Computed properties of Sc2Pd2Zn (Immm)

This crystal was built from Sc2Ni2Zn (Immm) by replacing Ni by Pd.

Our DFT code relaxed the cell in r2SCAN, with our DFT code's soft PAW datasets, plane waves to 500 eV, Gaussian smearing of 0.1 eV. A copy was also relaxed with PBEsol (our DFT code).

Computing times, on virtual CPUs of a shared AMD EPYC server
Method | k-points | One run
r2SCAN (our DFT code) | 11×11×11 | 85 s on 1 CPU
PBEsol (our DFT code) | 11×11×11 | 64 s on 1 CPU
MS-PBEl (VASP) | 11×11×11 | not given
r2SCAN+rVV10 (VASP) | 11×11×11 | not given
HSE06 (our DFT code) | 9×9×9 | 66 s on 8 CPUs
HISS (our DFT code) | 9×9×9 | 54 s on 8 CPUs
One run is the wall time to compute the 5-atom cell from scratch, at fixed geometry with those k-points, plus any analysis of its bands, orbitals and charges, which differs between methods.

The plasma energy is the unscreened one, from the bands' slopes on the Fermi surface, which was sampled on a fine grid of its own, and not on the k-mesh. It is not the plasmon's energy, which is shifted by transitions between bands. Among metals that have been measured, Drude fits to optical data mostly come within 10% of such values for simple and noble metals. They are up to about 40% lower for transition metals and their compounds, and lower still for strongly correlated ones. The mean over directions is a root mean square. The resistivity is only the part that phonons cause in a perfect, ordered crystal, by the Boltzmann equation with harmonic phonons and no thermal expansion. In tests, half of 74 compounds measured 1.1 to 2 times r2SCAN's value, or 1.2 to 2.1 times PBEsol's, in part from their defects. A quarter measured more, carbides often several times as much, and a few about a third less than was computed. The mean over directions is the inverse of the mean conductivity, and is near a polycrystal's value.

The crystal is orthorhombic, Immm (No. 71), with a = 4.245 Å, b = 5.533 Å, c = 7.653 Å. Its sites are Sc 4i (0, 0, 0.299); Pd 4g (0, 0.264, 0); Zn 2b (1/2, 0, 0).

Property | r2SCAN | PBEsol
Formation energy (eV/atom) | −0.776 | −0.742
Volume per atom (Å³) | 17.98 | 17.58
Resistivity from phonons at 300 K (mean over directions), in μΩ cm | 27.6 | 25.7
Drude plasma energy (mean over directions), in eV | 4.30 | 4.21

It has no band gap in r2SCAN. It has none in HSE06 or HISS either.

At 0 K, r2SCAN finds no imaginary vibration in a supercell of 320 atoms.